Relaxed structures: C2GeSi

Biaxial strain was applied to C2GeSi in the (0001) plane. Positive strain is tensile. Indices refer to the conventional cell of the ordered crystal (R3m). The atoms and the rest of the lattice relaxed, so that the only stress is the imposed one.

C2GeSi (R3m), unstable to distortion according to a learned potential, relaxed in r2SCAN+rVV10 (VASP):
{"group": "R3m", "cell": {"a": 2.895, "c": 39.633}, "sites": [["C", "3a", 0, 0, 0.0273], ["C", "3a", 0, 0, 0.4772], ["C", "3a", 0, 0, 0.7071], ["C", "3a", 0, 0, 0.7459], ["Ge", "3a", 0, 0, 0.2242], ["Ge", "3a", 0, 0, 0.9761], ["Si", "3a", 0, 0, 0.1616], ["Si", "3a", 0, 0, 0.4306]]}

C2GeSi (R3m), unstable to distortion according to a learned potential, relaxed in rev-vdW-DF2 (VASP):
{"group": "R3m", "cell": {"a": 2.908, "c": 39.791}, "sites": [["C", "3a", 0, 0, 0.2543], ["C", "3a", 0, 0, 0.293], ["C", "3a", 0, 0, 0.5228], ["C", "3a", 0, 0, 0.9727], ["Ge", "3a", 0, 0, 0.0242], ["Ge", "3a", 0, 0, 0.7753], ["Si", "3a", 0, 0, 0.5694], ["Si", "3a", 0, 0, 0.8382]]}

C2GeSi (R3m), -1% biaxial strain in the (0001) plane, relaxed in r2SCAN+rVV10 (VASP):
{"group": "R3m", "cell": {"a": 2.866, "c": 39.687}, "sites": [["C", "3a", 0, 0, 0.2542], ["C", "3a", 0, 0, 0.293], ["C", "3a", 0, 0, 0.5228], ["C", "3a", 0, 0, 0.9727], ["Ge", "3a", 0, 0, 0.024], ["Ge", "3a", 0, 0, 0.7757], ["Si", "3a", 0, 0, 0.5693], ["Si", "3a", 0, 0, 0.8382]]}

C2GeSi (R3m), -1% biaxial strain in the (0001) plane, relaxed in rev-vdW-DF2 (VASP):
{"group": "R3m", "cell": {"a": 2.879, "c": 39.835}, "sites": [["C", "3a", 0, 0, 0.0273], ["C", "3a", 0, 0, 0.4771], ["C", "3a", 0, 0, 0.7069], ["C", "3a", 0, 0, 0.7455], ["Ge", "3a", 0, 0, 0.2248], ["Ge", "3a", 0, 0, 0.9758], ["Si", "3a", 0, 0, 0.162], ["Si", "3a", 0, 0, 0.4307]]}

C2GeSi (R3m), -2% biaxial strain in the (0001) plane, relaxed in r2SCAN+rVV10 (VASP):
{"group": "R3m", "cell": {"a": 2.837, "c": 39.734}, "sites": [["C", "3a", 0, 0, 0.2544], ["C", "3a", 0, 0, 0.2931], ["C", "3a", 0, 0, 0.5229], ["C", "3a", 0, 0, 0.9727], ["Ge", "3a", 0, 0, 0.024], ["Ge", "3a", 0, 0, 0.7756], ["Si", "3a", 0, 0, 0.5692], ["Si", "3a", 0, 0, 0.838]]}

C2GeSi (R3m), -2% biaxial strain in the (0001) plane, relaxed in rev-vdW-DF2 (VASP):
{"group": "R3m", "cell": {"a": 2.85, "c": 39.887}, "sites": [["C", "3a", 0, 0, 0.0273], ["C", "3a", 0, 0, 0.477], ["C", "3a", 0, 0, 0.7067], ["C", "3a", 0, 0, 0.7453], ["Ge", "3a", 0, 0, 0.2249], ["Ge", "3a", 0, 0, 0.9757], ["Si", "3a", 0, 0, 0.1622], ["Si", "3a", 0, 0, 0.4308]]}

C2GeSi (R3m), -3% biaxial strain in the (0001) plane, relaxed in r2SCAN+rVV10 (VASP):
{"group": "R3m", "cell": {"a": 2.808, "c": 39.779}, "sites": [["C", "3a", 0, 0, 0.0273], ["C", "3a", 0, 0, 0.477], ["C", "3a", 0, 0, 0.7068], ["C", "3a", 0, 0, 0.7454], ["Ge", "3a", 0, 0, 0.2245], ["Ge", "3a", 0, 0, 0.976], ["Si", "3a", 0, 0, 0.1622], ["Si", "3a", 0, 0, 0.4309]]}

C2GeSi (R3m), -3% biaxial strain in the (0001) plane, relaxed in rev-vdW-DF2 (VASP):
{"group": "R3m", "cell": {"a": 2.821, "c": 39.953}, "sites": [["C", "3a", 0, 0, 0.0272], ["C", "3a", 0, 0, 0.4769], ["C", "3a", 0, 0, 0.7066], ["C", "3a", 0, 0, 0.7451], ["Ge", "3a", 0, 0, 0.225], ["Ge", "3a", 0, 0, 0.9757], ["Si", "3a", 0, 0, 0.1625], ["Si", "3a", 0, 0, 0.431]]}

C2GeSi (R3m), -3% biaxial strain in the (0001) plane, other dimensions held, relaxed in r2SCAN+rVV10 (VASP):
{"group": "R3m", "cell": {"a": 2.808, "c": 39.643}, "sites": [["C", "3a", 0, 0, 0.0271], ["C", "3a", 0, 0, 0.4771], ["C", "3a", 0, 0, 0.7066], ["C", "3a", 0, 0, 0.7454], ["Ge", "3a", 0, 0, 0.2249], ["Ge", "3a", 0, 0, 0.9756], ["Si", "3a", 0, 0, 0.1624], ["Si", "3a", 0, 0, 0.4309]]}

C2GeSi (R3m), -3% biaxial strain in the (0001) plane, other dimensions held, relaxed in rev-vdW-DF2 (VASP):
{"group": "R3m", "cell": {"a": 2.821, "c": 39.791}, "sites": [["C", "3a", 0, 0, 0.027], ["C", "3a", 0, 0, 0.4771], ["C", "3a", 0, 0, 0.7064], ["C", "3a", 0, 0, 0.745], ["Ge", "3a", 0, 0, 0.2254], ["Ge", "3a", 0, 0, 0.9753], ["Si", "3a", 0, 0, 0.1627], ["Si", "3a", 0, 0, 0.431]]}
